Relaxed structures: La5YAu4Zn2

In La5YAu4Zn2, every Zn atom was replaced by Li, Ag or Cd. Each began in the structure of La5YAu4Zn2, and the atoms and the lattice relaxed within its symmetry.

La5YAu4Zn2 (I4mm), relaxed in HSE06:
{"group": "I4mm", "cell": {"a": 5.314, "c": 22.447}, "sites": [["Au", "4b", 0, 0.5, 0.0908], ["Au", "4b", 0, 0.5, 0.4148], ["La", "2a", 0, 0, 0.1683], ["La", "2a", 0, 0, 0.3347], ["La", "2a", 0, 0, 0.5022], ["La", "2a", 0, 0, 0.8276], ["La", "2a", 0, 0, 0.9997], ["Y", "2a", 0, 0, 0.6649], ["Zn", "4b", 0, 0.5, 0.2456]]}

La5YAu4Li2 (I4mm), relaxed in PBEsol (doubtful: two programs disagree under PBEsol):
{"group": "I4mm", "cell": {"a": 5.334, "c": 21.974}, "sites": [["Au", "4b", 0, 0.5, 0.0913], ["Au", "4b", 0, 0.5, 0.4141], ["La", "2a", 0, 0, 0.0011], ["La", "2a", 0, 0, 0.1601], ["La", "2a", 0, 0, 0.3418], ["La", "2a", 0, 0, 0.4993], ["La", "2a", 0, 0, 0.8396], ["Li", "4b", 0, 0.5, 0.2456], ["Y", "2a", 0, 0, 0.656]]}

La5YAu4Li2 (I4mm), relaxed in r2SCAN+SOC:
{"group": "I4mm", "cell": {"a": 5.388, "c": 22.537}, "sites": [["Au", "4b", 0, 0.5, 0.0918], ["Au", "4b", 0, 0.5, 0.414], ["La", "2a", 0, 0, 0.0011], ["La", "2a", 0, 0, 0.1594], ["La", "2a", 0, 0, 0.3435], ["La", "2a", 0, 0, 0.4996], ["La", "2a", 0, 0, 0.8401], ["Li", "4b", 0, 0.5, 0.2451], ["Y", "2a", 0, 0, 0.6543]]}

La5YAu4Li2 (I4mm), relaxed in HSE06:
{"group": "I4mm", "cell": {"a": 5.398, "c": 22.695}, "sites": [["Au", "4b", 0, 0.5, 0.0909], ["Au", "4b", 0, 0.5, 0.4141], ["La", "2a", 0, 0, 0.0004], ["La", "2a", 0, 0, 0.1602], ["La", "2a", 0, 0, 0.3426], ["La", "2a", 0, 0, 0.5007], ["La", "2a", 0, 0, 0.8387], ["Li", "4b", 0, 0.5, 0.2457], ["Y", "2a", 0, 0, 0.6561]]}

La5YAu4Ag2 (I4mm), relaxed in PBEsol:
{"group": "I4mm", "cell": {"a": 5.235, "c": 22.219}, "sites": [["Ag", "4b", 0, 0.5, 0.2448], ["Au", "4b", 0, 0.5, 0.0896], ["Au", "4b", 0, 0.5, 0.4159], ["La", "2a", 0, 0, 0.0004], ["La", "2a", 0, 0, 0.1647], ["La", "2a", 0, 0, 0.3358], ["La", "2a", 0, 0, 0.5013], ["La", "2a", 0, 0, 0.834], ["Y", "2a", 0, 0, 0.6634]]}

La5YAu4Ag2 (I4mm), relaxed in r2SCAN+SOC:
{"group": "I4mm", "cell": {"a": 5.304, "c": 22.516}, "sites": [["Ag", "4b", 0, 0.5, 0.2446], ["Au", "4b", 0, 0.5, 0.0899], ["Au", "4b", 0, 0.5, 0.4157], ["La", "2a", 0, 0, 0.1643], ["La", "2a", 0, 0, 0.3371], ["La", "2a", 0, 0, 0.502], ["La", "2a", 0, 0, 0.8338], ["La", "2a", 0, 0, 0.9998], ["Y", "2a", 0, 0, 0.6626]]}

La5YAu4Ag2 (I4mm), relaxed in HSE06:
{"group": "I4mm", "cell": {"a": 5.336, "c": 22.624}, "sites": [["Ag", "4b", 0, 0.5, 0.2451], ["Au", "4b", 0, 0.5, 0.089], ["Au", "4b", 0, 0.5, 0.416], ["La", "2a", 0, 0, 0.1641], ["La", "2a", 0, 0, 0.3374], ["La", "2a", 0, 0, 0.5025], ["La", "2a", 0, 0, 0.8335], ["La", "2a", 0, 0, 0.9996], ["Y", "2a", 0, 0, 0.6629]]}

La5YAu4Cd2 (I4mm), relaxed in PBEsol:
{"group": "I4mm", "cell": {"a": 5.285, "c": 22.452}, "sites": [["Au", "4b", 0, 0.5, 0.0888], ["Au", "4b", 0, 0.5, 0.4168], ["Cd", "4b", 0, 0.5, 0.2458], ["La", "2a", 0, 0, 0.0007], ["La", "2a", 0, 0, 0.1607], ["La", "2a", 0, 0, 0.3399], ["La", "2a", 0, 0, 0.5003], ["La", "2a", 0, 0, 0.8366], ["Y", "2a", 0, 0, 0.659]]}

La5YAu4Cd2 (I4mm), relaxed in r2SCAN+SOC:
{"group": "I4mm", "cell": {"a": 5.355, "c": 22.757}, "sites": [["Au", "4b", 0, 0.5, 0.0893], ["Au", "4b", 0, 0.5, 0.4166], ["Cd", "4b", 0, 0.5, 0.2456], ["La", "2a", 0, 0, 0.1604], ["La", "2a", 0, 0, 0.341], ["La", "2a", 0, 0, 0.5014], ["La", "2a", 0, 0, 0.8359], ["La", "2a", 0, 0, 0.9998], ["Y", "2a", 0, 0, 0.6585]]}

La5YAu4Cd2 (I4mm), relaxed in HSE06:
{"group": "I4mm", "cell": {"a": 5.382, "c": 22.859}, "sites": [["Au", "4b", 0, 0.5, 0.0889], ["Au", "4b", 0, 0.5, 0.4165], ["Cd", "4b", 0, 0.5, 0.2459], ["La", "2a", 0, 0, 0.1605], ["La", "2a", 0, 0, 0.3404], ["La", "2a", 0, 0, 0.5021], ["La", "2a", 0, 0, 0.8356], ["La", "2a", 0, 0, 0.9994], ["Y", "2a", 0, 0, 0.6594]]}

La5YAu4Cd2 (I4mm), held on the lattice of La5YAu4Zn2, relaxed in r2SCAN:
{"group": "I4mm", "cell": {"a": 5.291, "c": 22.343}, "sites": [["Au", "4b", 0, 0.5, 0.0889], ["Au", "4b", 0, 0.5, 0.4167], ["Cd", "4b", 0, 0.5, 0.2457], ["La", "2a", 0, 0, 0.0007], ["La", "2a", 0, 0, 0.1614], ["La", "2a", 0, 0, 0.3395], ["La", "2a", 0, 0, 0.5008], ["La", "2a", 0, 0, 0.8354], ["Y", "2a", 0, 0, 0.6597]]}

La5YAu4Cd2 (I4mm), held on the lattice of La5YAu4Zn2, relaxed in PBEsol:
{"group": "I4mm", "cell": {"a": 5.221, "c": 21.952}, "sites": [["Au", "4b", 0, 0.5, 0.0885], ["Au", "4b", 0, 0.5, 0.4168], ["Cd", "4b", 0, 0.5, 0.2458], ["La", "2a", 0, 0, 0.0012], ["La", "2a", 0, 0, 0.1613], ["La", "2a", 0, 0, 0.339], ["La", "2a", 0, 0, 0.5], ["La", "2a", 0, 0, 0.8363], ["Y", "2a", 0, 0, 0.6599]]}

La5YAu4Cd2 (I4mm), held on the lattice of La5YAu4Zn2, relaxed in r2SCAN+SOC:
{"group": "I4mm", "cell": {"a": 5.288, "c": 22.285}, "sites": [["Au", "4b", 0, 0.5, 0.0892], ["Au", "4b", 0, 0.5, 0.4164], ["Cd", "4b", 0, 0.5, 0.2456], ["La", "2a", 0, 0, 0.0007], ["La", "2a", 0, 0, 0.1611], ["La", "2a", 0, 0, 0.3399], ["La", "2a", 0, 0, 0.5007], ["La", "2a", 0, 0, 0.8358], ["Y", "2a", 0, 0, 0.6593]]}

La5YAu4Cd2 (I4mm), held on the lattice of La5YAu4Zn2, relaxed in HSE06:
{"group": "I4mm", "cell": {"a": 5.315, "c": 22.438}, "sites": [["Au", "4b", 0, 0.5, 0.0888], ["Au", "4b", 0, 0.5, 0.4164], ["Cd", "4b", 0, 0.5, 0.2459], ["La", "2a", 0, 0, 0.0002], ["La", "2a", 0, 0, 0.1611], ["La", "2a", 0, 0, 0.3394], ["La", "2a", 0, 0, 0.5015], ["La", "2a", 0, 0, 0.8355], ["Y", "2a", 0, 0, 0.66]]}
